Crystal record: WCu3Ni4 (I4/mmm)

WCu3Ni4 was built from WCo3Ni4 (I4/mmm) by replacing Co by Cu.

How was it computed?
We optimised the atoms and lattice with plane-wave PBEsol in VASP, keeping the symmetry. We then ran r2SCAN (VASP) on the result. For comparison we relaxed it with the machine-learned potential MACE-MPA-0.

Computing times, on virtual CPUs of a shared Intel Xeon server
Method | k-points | One run
PBEsol (VASP) | 11×11×11 | 73 s on 4 CPUs
r2SCAN (VASP) | 11×11×11 | 5.5 min on 4 CPUs
OFR2 (VASP) | 11×11×11 | 2.8 min on 4 CPUs
MACE-MPA-0 | n/a | under 1 s on 1 CPU
One run is the wall time to compute the 8-atom cell from scratch, at fixed geometry with those k-points, plus any analysis of its bands, orbitals and charges, which differs between methods.

The properties listed below are for a state with no moment on Ni. The density of states is a broadened average over interpolated bands, and can be 20% or more from the value at the Fermi level itself.

What does the calculation predict?
Property | Method and value
Formation energy (eV/atom) | PBEsol gives 0.021, MACE-MPA-0 gives 0.027
Volume per atom (Å³) | PBEsol gives 11.39, MACE-MPA-0 gives 11.95
Bulk modulus (GPa) | MACE-MPA-0 gives 173
Density of states at E_F (states/eV per atom) | PBEsol gives 0.64, r2SCAN gives 0.56

It has no band gap in PBEsol.

What is known of its stability?
At 0 K, MACE-MPA-0 finds no imaginary vibration in a supercell of 32 atoms. In PBEsol it is unstable against its elements.

Where are the atoms?
The crystal is tetragonal (I4/mmm). Its primitive cell in POSCAR format:
WCu3Ni4
1.0
0 -3.6376 0
-3.6376 0 0
1.8188 -1.8188 -6.8849
Cu Ni W
3 4 1
Direct
0.5 0.5 0
0.2526 0.7474 0.4947
0.7474 0.2526 0.5053
0.624 0.876 0.752
0.376 0.124 0.248
0.124 0.376 0.752
0.876 0.624 0.248
0 0 0